ScAg2Zn3 (P6/mmm)

ScAg2Zn3 was built from ScPd2Zn3 (P6/mmm) by replacing Pd by Ag.

How was it computed?
Our DFT code relaxed the cell in PBEsol, with our DFT code's soft PAW datasets, plane waves to 420 eV, Gaussian smearing of 0.1 eV. A copy was also relaxed with the hybrid HSE06 (our DFT code).

Computing times, on virtual CPUs of a shared AMD EPYC server
Method | k-points | One run
PBEsol (our DFT code) | 9×9×10 | 34 s on 1 CPU
r2SCAN (our DFT code) | 9×9×10 | 54 s on 1 CPU
TM (VASP) | 9×9×10 | not given
HSE06 (our DFT code) | 7×7×8 | 41 s on 6 CPUs
HSEsol (our DFT code) | 7×7×8 | 42 s on 6 CPUs
One run is the wall time to compute the 6-atom cell from scratch, at fixed geometry with those k-points, plus any analysis of its bands, orbitals and charges, which differs between methods.

A machine-learned potential finds that this structure, once disturbed, distorts and gains at least 59 meV per atom. The plasma energy is the unscreened one, from the bands' slopes on the Fermi surface, which was sampled on a fine grid of its own, and not on the k-mesh. It is not the plasmon's energy, which is shifted by transitions between bands. Among metals that have been measured, Drude fits to optical data mostly come within 10% of such values for simple and noble metals. They are up to about 40% lower for transition metals and their compounds, and lower still for strongly correlated ones. The mean over directions is a root mean square. The product ρλ of resistivity and mean free path follows from the Fermi surface alone, which was sampled on a fine grid of its own, and not on the k-mesh. It assumes one mean free path λ for all electrons, and gives neither ρ nor λ by itself. The smaller it is, the less resistivity a thin film's or wire's surfaces add. As a guide to real films it is rough: among metals that have been measured, fits to resistivity against thickness match it for some, and are larger for most, at times tenfold. The mean over directions is a harmonic one, and can be far from the value in any one direction: here the values in the basal plane and along c differ by a factor of up to 1.6. HSE06 tends to make a metal's bands too wide and its moments too large, so a GGA is often nearer to measurement.

Where are the atoms?
The crystal is hexagonal (P6/mmm). Its primitive cell in fractional coordinates:
a, b, c = 5.107, 5.107, 4.411 Å; α, β, γ = 90°, 90°, 120°
Sc 0 0 0
Zn 0.5 0 0.5
Zn 0.5 0.5 0.5
Zn 0 0.5 0.5
Ag 0.3333 0.6667 0
Ag 0.6667 0.3333 0

What does the calculation predict?
Property | Method and value
Formation energy (eV/atom) | PBEsol gives −0.206, HSE06 gives −0.183
Volume per atom (Å³) | PBEsol gives 16.61, HSE06 gives 17.44
Drude plasma energy (mean over directions), in eV | PBEsol gives 4.69
Resistivity times mean free path, ρλ (mean over directions), in 10⁻¹⁶ Ω m² | PBEsol gives 14.0

It has no band gap in PBEsol, and the states at the Fermi level are mainly Sc d and Zn p. It has none in HSE06 or HSEsol either.

What is known of its stability?
At 0 K, PBEsol finds a vibration that is very soft or unstable.